RbNaO8I2 (R-3m)

RbNaO8I2 was modelled from CsNaO8I2 (R-3m; itself made from CsKO8Cl2 by substitution) by replacing Cs by Rb.

VASP relaxed the cell in PBEsol, with PBE PAW potentials (O, Na_pv, Rb_sv, I), a 520 eV cutoff, Gaussian smearing of 0.02 eV. That geometry also served for the hybrid PBE0@PBE (GPAW).

Computing times, on virtual CPUs of a shared server
Method | k-points | One run
PBEsol (VASP) | 5×5×5 | not given
mBJ (VASP) | 5×5×5 | not given
PBE0@PBE (GPAW) | 3×3×3 | 6.8 min on 4 CPUs
One run is the wall time to compute the 12-atom cell from scratch, at fixed geometry with those k-points, plus any analysis of its bands, orbitals and charges, which differs between methods.

A machine-learned potential finds that this structure, once disturbed, distorts and gains at least 8 meV per atom. Spin-orbit coupling is left out of the properties listed below, though the crystal holds I. The formation energy's elemental references include the I2 molecule.

The crystal is trigonal (R-3m). Its primitive cell in extended XYZ format, in Å:
12
Lattice="2.9817 5.1644 0 -2.9817 5.1644 0 0 -3.4429 6.8112" pbc="T T T"
O 1.467 0.847 4.999
O 0 3.443 0.552
O -1.467 6.039 1.812
O 0 -1.694 4.999
O 0 8.58 1.812
O 1.467 6.039 1.812
O 0 3.443 6.26
O -1.467 0.847 4.999
Na 0 0 0
I 0 6.886 1.236
I 0 0 5.575
Rb 0 3.443 3.406

Property | Method and value
Band gap (eV) | PBEsol gives 2.23, PBE0@PBE gives 5.14
Formation energy (eV/atom) | PBEsol gives −0.759
Volume per atom (Å³) | PBEsol gives 17.48
Harmonic-mean electron mass (m_e) | PBEsol gives 0.588

In PBEsol the gap is direct; the valence edge is mainly O p; the conduction edge is mainly O p. In GPAW, PBEsol gives a formation energy of −0.552 eV/atom. mBJ in the program VASP disagrees on the harmonic-mean electron mass, giving 0.999 m_e. Local-orbital revPBE+D3(BJ) in the program CP2K disagrees on the formation energy, giving −0.365 eV/atom.

At 0 K, PBEsol finds almost no stiffness against one strain.